Crystal record: Ti6AlSb2 (P-62m)

Ti6AlSb2 was modelled from Ti6SnSb2 (P-62m) by replacing Sn by Al.

How was it computed?
Our DFT code relaxed the cell in r2SCAN, with our DFT code's soft PAW datasets, plane waves to 500 eV, Gaussian smearing of 0.1 eV. That geometry also served for the hybrid HSE06 (our DFT code). A copy was also relaxed with PBEsol (our DFT code).

Computing times, on virtual CPUs of a shared Intel Xeon server
Method | k-points | One run
r2SCAN (our DFT code) | 5×5×9 | 96 s on 1 CPU
PBEsol (our DFT code) | 5×5×9 | 56 s on 1 CPU
r2SCAN-L (VASP) | 5×5×9 | not given
r2SCAN+SOC (our DFT code) | 5×5×9 | 2.2 min on 6 CPUs
HSE06 (our DFT code) | 5×5×9 | 2 min on 6 CPUs
One run is the wall time to compute the 9-atom cell from scratch, at fixed geometry with those k-points, plus any analysis of its bands, orbitals and charges, which differs between methods.

HSE06 tends to make a metal's bands too wide and its moments too large, so a GGA is often nearer to measurement. The density of states is a broadened average over interpolated bands, and can be 20% or more from the value at the Fermi level itself.

Where are the atoms?
The crystal is hexagonal (P-62m). Its primitive cell in JSON:
{"lattice_angstrom": [[7.0907, 0.0, 0.0], [-3.5454, 6.1407, 0.0], [0.0, 0.0, 3.7872]], "species": ["Ti", "Ti", "Ti", "Ti", "Ti", "Ti", "Al", "Sb", "Sb"], "fractional": [[0.0, 0.6048, 0.0], [0.6048, 0.0, 0.0], [0.3952, 0.3952, 0.0], [0.0, 0.2384, 0.5], [0.2384, 0.0, 0.5], [0.7616, 0.7616, 0.5], [0.0, 0.0, 0.0], [0.6667, 0.3333, 0.5], [0.3333, 0.6667, 0.5]]}

What does the calculation predict?
Formation energy (eV/atom): r2SCAN gives −0.475, PBEsol gives −0.442
Volume per atom (Å³): r2SCAN gives 18.32, PBEsol gives 17.79
Bulk modulus (GPa): PBEsol gives 120
Density of states at E_F (states/eV per atom): r2SCAN gives 0.43, HSE06 gives 0.21, PBEsol gives 0.47

It has no band gap in r2SCAN, and the states at the Fermi level are mainly Ti d. It has none in HSE06 either.

What is known of its stability?
At 0 K, r2SCAN finds no imaginary vibration in a supercell of 144 atoms, though the machine-learned potential SevenNet-l3i5 finds it unstable, with imaginary vibration in a supercell of 36 atoms (down to 54i cm⁻¹).